Relaxed structures: LiCoSO4F

One point defect at a time was put into LiCoSO4F: Li vacancy; F vacancy; H interstitial. The perfect cell has 32 atoms. Its lattice was held, and the atoms relaxed.

A neutral Li vacancy in LiCoSO4F (P-1), 32-atom cell, spin-polarized, relaxed in r2SCAN:
31
Lattice="-4.3897 -5.2568 0.0104 2.9141 -2.5071 6.3661 -3.0147 2.9506 6.4233" pbc="T T T"
F 0.111 -1.084 1.63
O -2.083 -2.801 2.311
Co -1.146 -1.215 3.173
O 0.318 -2.582 3.809
O -4.897 -2.441 3.998
O -4.534 -4.854 4.083
Li -2.534 -5.11 4.435
Li -3.297 0.196 4.504
S 0.258 -3.709 4.779
F -2.341 -1.361 4.786
S -4.927 -3.634 4.855
O -1.131 -3.858 5.284
O -1.906 1.44 5.415
O -3.933 -3.516 5.938
O 1.202 -3.496 5.882
Co -1.468 -7.711 6.402
Co -2.261 -2.446 6.424
O -0.625 -1.36 6.93
O -5.663 -1.307 6.906
O -2.652 -6.312 7.367
O -3.347 -0.948 7.451
F -2.192 -3.432 8.045
S 0.41 -1.183 7.966
S -4.731 -1.077 8.013
Li -1.95 0.295 8.253
O 0.022 0.072 8.687
O 0.373 -2.299 8.949
O -4.756 -2.229 8.967
Co -3.317 -3.639 9.572
O -2.329 -2.008 10.506
F -4.559 -3.725 11.129

A neutral Li vacancy in LiCoSO4F (P-1), 32-atom cell, spin-polarized, relaxed in PBEsol:
31
Lattice="-4.385 -5.2183 0.0157 2.9337 -2.5141 6.3765 -3.0005 2.9134 6.4002" pbc="T T T"
F 0.12 -1.074 1.62
O -2.075 -2.766 2.324
Co -1.139 -1.223 3.164
O 0.331 -2.56 3.799
O -4.879 -2.42 3.985
O -4.54 -4.853 4.056
Li -2.531 -5.091 4.442
Li -3.292 0.172 4.49
S 0.274 -3.687 4.784
S -4.922 -3.622 4.844
F -2.324 -1.372 4.792
O -1.121 -3.842 5.291
O -1.913 1.418 5.399
O -3.91 -3.53 5.921
O 1.221 -3.466 5.892
Co -1.442 -7.678 6.419
Co -2.228 -2.454 6.41
O -0.594 -1.362 6.928
O -5.645 -1.326 6.892
O -2.594 -6.295 7.397
O -3.317 -0.952 7.428
F -2.226 -3.39 8.023
S 0.447 -1.216 7.974
S -4.701 -1.094 7.998
Li -1.909 0.27 8.233
O 0.058 0.037 8.721
O 0.391 -2.356 8.944
O -4.727 -2.243 8.965
Co -3.278 -3.651 9.581
O -2.294 -2.036 10.492
F -4.532 -3.735 11.138

A neutral F vacancy in LiCoSO4F (P-1), 32-atom cell, spin-polarized, relaxed in r2SCAN:
31
Lattice="-4.3897 -5.2568 0.0104 2.9141 -2.5071 6.3661 -3.0147 2.9506 6.4233" pbc="T T T"
Co -0.006 -0.006 0.004
F 0.139 -1.098 1.633
Li -4.065 -2.957 2.167
O -2.138 -2.843 2.298
Co -1.139 -1.192 3.162
O 0.292 -2.598 3.859
O -4.836 -2.417 3.867
O -4.461 -4.781 3.99
Li -3.29 0.295 4.427
Li -2.534 -5.098 4.484
F -2.402 -1.253 4.664
S 0.241 -3.732 4.811
S -4.886 -3.594 4.794
O -1.145 -3.89 5.322
O -1.878 1.494 5.28
O 1.175 -3.545 5.927
O -3.929 -3.447 5.896
Co -2.234 -2.323 6.314
O -0.516 -1.304 6.803
O -5.621 -1.335 6.892
O -2.593 -6.237 7.5
O -3.301 -0.986 7.554
S 0.387 -1.139 7.945
S -4.704 -1.135 8.02
Li -1.975 0.323 8.415
O -0.025 0.09 8.685
O 0.285 -2.307 8.857
O -4.789 -2.258 8.984
Co -3.401 -3.613 9.709
O -2.338 -2.018 10.508
F -4.713 -3.714 11.221

A neutral F vacancy in LiCoSO4F (P-1), 32-atom cell, spin-polarized, relaxed in PBEsol:
31
Lattice="-4.385 -5.2183 0.0157 2.9337 -2.5141 6.3765 -3.0005 2.9134 6.4002" pbc="T T T"
Co -0.006 -0.006 0.006
F 0.119 -1.103 1.614
Li -4.046 -2.942 2.147
O -2.11 -2.844 2.332
Co -1.123 -1.193 3.159
O -4.832 -2.376 3.847
O 0.31 -2.563 3.867
O -4.443 -4.755 3.963
Li -3.289 0.288 4.405
Li -2.532 -5.08 4.496
F -2.372 -1.255 4.673
S 0.248 -3.708 4.818
S -4.873 -3.566 4.778
O -1.148 -3.858 5.335
O -1.869 1.471 5.272
O 1.197 -3.545 5.932
O -3.898 -3.418 5.876
Co -2.218 -2.314 6.289
O -0.517 -1.32 6.818
O -5.601 -1.358 6.884
O -2.565 -6.212 7.491
O -3.259 -1.034 7.542
S -4.673 -1.176 8.013
S 0.413 -1.166 7.953
Li -1.947 0.305 8.394
O 0.003 0.071 8.708
O 0.319 -2.344 8.865
O -4.762 -2.317 8.975
Co -3.378 -3.621 9.717
O -2.333 -2.044 10.477
F -4.66 -3.721 11.224

A neutral H interstitial in LiCoSO4F (P-1), 32-atom cell, spin-polarized, relaxed in r2SCAN:
33
Lattice="-4.3897 -5.2568 0.0104 2.9141 -2.5071 6.3661 -3.0147 2.9506 6.4233" pbc="T T T"
Co -4.355 -5.181 0.125
F 0.282 -1.075 1.726
O -2.106 -2.72 2.295
Co -1.057 -1.176 3.186
O 0.439 -2.609 4.047
O -4.909 -2.524 3.955
O -4.415 -4.87 4.176
H 1.336 -2.151 4.216
Li -2.463 -4.988 4.355
Li -3.2 0.17 4.447
F -2.313 -1.364 4.749
S -4.882 -3.654 4.907
S 0.322 -3.865 4.995
O -1.095 -3.939 5.339
O -1.862 1.38 5.458
O -3.949 -3.427 6.013
O 1.211 -3.628 6.111
Co -2.209 -2.391 6.449
O -0.455 -1.34 6.843
O -5.621 -1.201 6.882
O -2.551 -6.193 7.53
O -3.301 -0.824 7.457
Li -1.76 0.476 7.476
S 0.441 -1.105 7.991
S -4.674 -0.991 7.984
F -2.031 -3.449 8.107
Li -1.175 -5.012 8.44
O -0.056 0.145 8.637
O 0.394 -2.213 8.971
O -4.699 -2.117 8.953
Co -3.374 -3.606 9.587
O -2.26 -2.077 10.632
F -4.855 -3.776 11.093

A neutral H interstitial in LiCoSO4F (P-1), 32-atom cell, spin-polarized, relaxed in PBEsol:
33
Lattice="-4.385 -5.2183 0.0157 2.9337 -2.5141 6.3765 -3.0005 2.9134 6.4002" pbc="T T T"
Co -4.354 -5.161 0.141
F 0.272 -1.076 1.72
O -2.09 -2.702 2.313
Co -1.04 -1.183 3.196
O -4.899 -2.486 3.933
O 0.463 -2.587 4.052
O -4.411 -4.851 4.16
H 1.39 -2.117 4.258
Li -2.453 -4.948 4.368
Li -3.203 0.147 4.437
F -2.287 -1.372 4.752
S -4.875 -3.623 4.893
S 0.334 -3.844 4.995
O -1.09 -3.919 5.356
O -1.867 1.374 5.445
O -3.931 -3.403 6.001
O 1.24 -3.626 6.116
Co -2.189 -2.394 6.441
O -0.442 -1.356 6.846
O -5.624 -1.226 6.877
O -3.279 -0.853 7.428
O -2.507 -6.191 7.522
Li -1.725 0.438 7.466
S 0.474 -1.139 7.992
S -4.654 -1.021 7.972
F -2.017 -3.441 8.09
Li -1.136 -4.994 8.428
O -0.012 0.124 8.648
O -4.675 -2.156 8.946
O 0.428 -2.257 8.972
Co -3.341 -3.606 9.573
O -2.248 -2.112 10.606
F -4.843 -3.795 11.094
